Crystal record: Cs2LiRhF6 (Fm-3m)

This crystal was modelled from Cs2AgRhF6 (Fm-3m) by replacing Ag by Na, then replacing Na by Li.

VASP relaxed the cell in HSE06, with PBE PAW potentials (Li_sv, F, Rh_pv, Cs_sv), a 520 eV cutoff, Gaussian smearing of 0.02 eV, 25% exact exchange screened at 0.2 1/Å, and energies, forces and stresses corrected to twice the k-points along each axis by r2SCAN's change. A copy was also relaxed with r2SCAN (VASP), the machine-learned potential PET-MAD-S 1.6 and MS2 (GPAW).

Computing times, on virtual CPUs of a shared Intel Xeon server
Method | k-points | One run
HSE06 (VASP) | 3×3×3 | not given
r2SCAN (VASP) | 6×6×6 | not given
MS2 (GPAW) | 6×6×6 | 4.1 min on 2 CPUs
TPSSh (VASP) | 3×3×3 | not given
PET-MAD-S 1.6 | n/a | under 1 s on 1 CPU
One run is the wall time to compute the 10-atom cell from scratch, at fixed geometry with those k-points, plus any analysis of its bands, orbitals and charges, which differs between methods. Semilocal runs correct the energies, forces and stresses of HSE06 (VASP) for a coarse k-mesh, and a single run's time leaves them out.

A machine-learned potential finds that this structure, once disturbed, distorts and gains at least 21 meV per atom. The HSE06 k-mesh is coarse, which can put its gap about 0.05 eV off.

The crystal is cubic, Fm-3m (No. 225), with a = 8.616 Å. Its sites are F 24e (0, 0, 0.267); Rh 4b (0, 0, 1/2); Li 4a (0, 0, 0); Cs 8c (1/4, 1/4, 1/4). Li has 6 F at 2.30 Å; Rh has 6 F at 2.00 Å.

Property | HSE06 | r2SCAN | PET-MAD-S 1.6 | MS2
Band gap (eV) | 4.37 | 2.41 | n/a | 2.64
Formation energy (eV/atom) | −2.539 | −2.635 | −2.641 | −2.352
Volume per atom (Å³) | 15.99 | 15.59 | 15.76 | 15.94
Harmonic-mean electron mass (m_e) | 2.272 | 2.855 | n/a | 2.428
Highest TO phonon at Γ (cm⁻¹) | n/a | n/a | 480 | n/a

In HSE06 the gap is direct. LDA in the program GPAW disagrees on the volume per atom, giving 14.44 Å³. The Bethe-Salpeter method HSE06+BSE in the program VASP has no result, as its attraction between an electron and a hole came out nearly as large as the gap, or larger.

At 0 K, PBEsol in the program VASP finds it unstable, with imaginary vibration at the zone centre (down to 76i cm⁻¹).